Relaxed structures: Y2Zr2O7

Biaxial strain was applied to Y2Zr2O7 in the (001) plane. Positive strain is tensile. Indices refer to the conventional cell of the ordered crystal (Fd-3m). The atoms and the rest of the lattice relaxed, so that the only stress is the imposed one.

Y2Zr2O7 (Fd-3m), relaxed in r2SCAN+rVV10:
{"group": "Fd-3m", "origin": 2, "cell": {"a": 10.466}, "sites": [["O", "8b", 0.125, 0.125, 0.625], ["O", "48f", 0.0905, 0.375, 0.375], ["Y", "16d", 0, 0, 0.5], ["Zr", "16c", 0, 0, 0]]}

Y2Zr2O7 (Fd-3m), -0.8% biaxial strain in the (001) plane, relaxed in r2SCAN:
{"group": "I4_1/amd", "origin": 2, "cell": {"a": 7.36, "c": 10.548}, "sites": [["O", "4a", 0, 0.25, 0.875], ["O", "8e", 0, 0.25, 0.159], ["O", "16g", 0.2153, 0.0347, 0.375], ["Y", "8c", 0, 0, 0], ["Zr", "8d", 0, 0, 0.5]]}

Y2Zr2O7 (Fd-3m), -0.8% biaxial strain in the (001) plane, relaxed in PBEsol:
{"group": "I4_1/amd", "origin": 2, "cell": {"a": 7.316, "c": 10.488}, "sites": [["O", "4a", 0, 0.25, 0.875], ["O", "8e", 0, 0.25, 0.1579], ["O", "16g", 0.2163, 0.0337, 0.375], ["Y", "8c", 0, 0, 0], ["Zr", "8d", 0, 0, 0.5]]}

Y2Zr2O7 (Fd-3m), -0.8% biaxial strain in the (001) plane, relaxed in r2SCAN+rVV10:
{"group": "I4_1/amd", "origin": 2, "cell": {"a": 7.343, "c": 10.521}, "sites": [["O", "4a", 0, 0.25, 0.875], ["O", "8e", 0, 0.25, 0.1586], ["O", "16g", 0.2157, 0.0343, 0.375], ["Y", "8c", 0, 0, 0], ["Zr", "8d", 0, 0, 0.5]]}

Y2Zr2O7 (Fd-3m), -1.6% biaxial strain in the (001) plane, relaxed in r2SCAN:
{"group": "I4_1/amd", "origin": 2, "cell": {"a": 7.301, "c": 10.605}, "sites": [["O", "4a", 0, 0.25, 0.875], ["O", "8e", 0, 0.25, 0.1581], ["O", "16g", 0.2154, 0.0346, 0.375], ["Y", "8c", 0, 0, 0], ["Zr", "8d", 0, 0, 0.5]]}

Y2Zr2O7 (Fd-3m), -1.6% biaxial strain in the (001) plane, relaxed in PBEsol:
{"group": "I4_1/amd", "origin": 2, "cell": {"a": 7.257, "c": 10.546}, "sites": [["O", "4a", 0, 0.25, 0.875], ["O", "8e", 0, 0.25, 0.1569], ["O", "16g", 0.2164, 0.0336, 0.375], ["Y", "8c", 0, 0, 0], ["Zr", "8d", 0, 0, 0.5]]}

Y2Zr2O7 (Fd-3m), -1.6% biaxial strain in the (001) plane, relaxed in r2SCAN+rVV10:
{"group": "I4_1/amd", "origin": 2, "cell": {"a": 7.284, "c": 10.58}, "sites": [["O", "4a", 0, 0.25, 0.875], ["O", "8e", 0, 0.25, 0.1577], ["O", "16g", 0.2158, 0.0342, 0.375], ["Y", "8c", 0, 0, 0], ["Zr", "8d", 0, 0, 0.5]]}

Y2Zr2O7 (Fd-3m), -2.4% biaxial strain in the (001) plane, relaxed in r2SCAN:
{"group": "I4_1/amd", "origin": 2, "cell": {"a": 7.242, "c": 10.663}, "sites": [["O", "4a", 0, 0.25, 0.875], ["O", "8e", 0, 0.25, 0.1572], ["O", "16g", 0.2155, 0.0345, 0.375], ["Y", "8c", 0, 0, 0], ["Zr", "8d", 0, 0, 0.5]]}

Y2Zr2O7 (Fd-3m), -2.4% biaxial strain in the (001) plane, relaxed in PBEsol:
{"group": "I4_1/amd", "origin": 2, "cell": {"a": 7.198, "c": 10.605}, "sites": [["O", "4a", 0, 0.25, 0.875], ["O", "8e", 0, 0.25, 0.156], ["O", "16g", 0.2165, 0.0335, 0.375], ["Y", "8c", 0, 0, 0], ["Zr", "8d", 0, 0, 0.5]]}

Y2Zr2O7 (Fd-3m), -2.4% biaxial strain in the (001) plane, relaxed in r2SCAN+rVV10:
{"group": "I4_1/amd", "origin": 2, "cell": {"a": 7.225, "c": 10.639}, "sites": [["O", "4a", 0, 0.25, 0.875], ["O", "8e", 0, 0.25, 0.1568], ["O", "16g", 0.2159, 0.0341, 0.375], ["Y", "8c", 0, 0, 0], ["Zr", "8d", 0, 0, 0.5]]}

Y2Zr2O7 (Fd-3m), -2.4% biaxial strain in the (001) plane, other dimensions held, relaxed in r2SCAN:
{"group": "I4_1/amd", "origin": 2, "cell": {"a": 7.242, "c": 10.493}, "sites": [["O", "4a", 0, 0.25, 0.875], ["O", "8e", 0, 0.25, 0.157], ["O", "16g", 0.2165, 0.0335, 0.375], ["Y", "8c", 0, 0, 0], ["Zr", "8d", 0, 0, 0.5]]}

Y2Zr2O7 (Fd-3m), -2.4% biaxial strain in the (001) plane, other dimensions held, relaxed in PBEsol:
{"group": "I4_1/amd", "origin": 2, "cell": {"a": 7.198, "c": 10.43}, "sites": [["O", "4a", 0, 0.25, 0.875], ["O", "8e", 0, 0.25, 0.1558], ["O", "16g", 0.2176, 0.0324, 0.375], ["Y", "8c", 0, 0, 0], ["Zr", "8d", 0, 0, 0.5]]}

Y2Zr2O7 (Fd-3m), -2.4% biaxial strain in the (001) plane, other dimensions held, relaxed in r2SCAN+rVV10:
{"group": "I4_1/amd", "origin": 2, "cell": {"a": 7.225, "c": 10.469}, "sites": [["O", "4a", 0, 0.25, 0.875], ["O", "8e", 0, 0.25, 0.1566], ["O", "16g", 0.2169, 0.0331, 0.375], ["Y", "8c", 0, 0, 0], ["Zr", "8d", 0, 0, 0.5]]}
